Relaxed structures: In4BiTe3

In In4BiTe3, every Te atom was replaced by S or Se. Each began in the structure of In4BiTe3, and the atoms and the lattice relaxed within its symmetry.

In4BiTe3 (I4/mmm), relaxed in PBEsol:
{"group": "I4/mmm", "cell": {"a": 6.164, "c": 12.336}, "sites": [["Bi", "2a", 0, 0, 0], ["In", "4c", 0, 0.5, 0], ["In", "4e", 0, 0, 0.2507], ["Te", "2b", 0, 0, 0.5], ["Te", "4d", 0, 0.5, 0.25]]}

In4BiS3 (I4/mmm), unstable to distortion according to a learned potential, relaxed in PBEsol:
{"group": "I4/mmm", "cell": {"a": 5.814, "c": 11.344}, "sites": [["Bi", "2a", 0, 0, 0], ["In", "4c", 0, 0.5, 0], ["In", "4e", 0, 0, 0.264], ["S", "2b", 0, 0, 0.5], ["S", "4d", 0, 0.5, 0.25]]}

In4BiSe3 (I4/mmm), relaxed in PBEsol:
{"group": "I4/mmm", "cell": {"a": 5.935, "c": 11.733}, "sites": [["Bi", "2a", 0, 0, 0], ["In", "4c", 0, 0.5, 0], ["In", "4e", 0, 0, 0.259], ["Se", "2b", 0, 0, 0.5], ["Se", "4d", 0, 0.5, 0.25]]}

In4BiSe3 (I4/mmm), held on the lattice of In4BiTe3, relaxed in r2SCAN:
{"group": "I4/mmm", "cell": {"a": 6.232, "c": 12.468}, "sites": [["Bi", "2a", 0, 0, 0], ["In", "4c", 0, 0.5, 0], ["In", "4e", 0, 0, 0.2589], ["Se", "2b", 0, 0, 0.5], ["Se", "4d", 0, 0.5, 0.25]]}

In4BiSe3 (I4/mmm), held on the lattice of In4BiTe3, relaxed in PBEsol:
{"group": "I4/mmm", "cell": {"a": 6.164, "c": 12.336}, "sites": [["Bi", "2a", 0, 0, 0], ["In", "4c", 0, 0.5, 0], ["In", "4e", 0, 0, 0.2596], ["Se", "2b", 0, 0, 0.5], ["Se", "4d", 0, 0.5, 0.25]]}
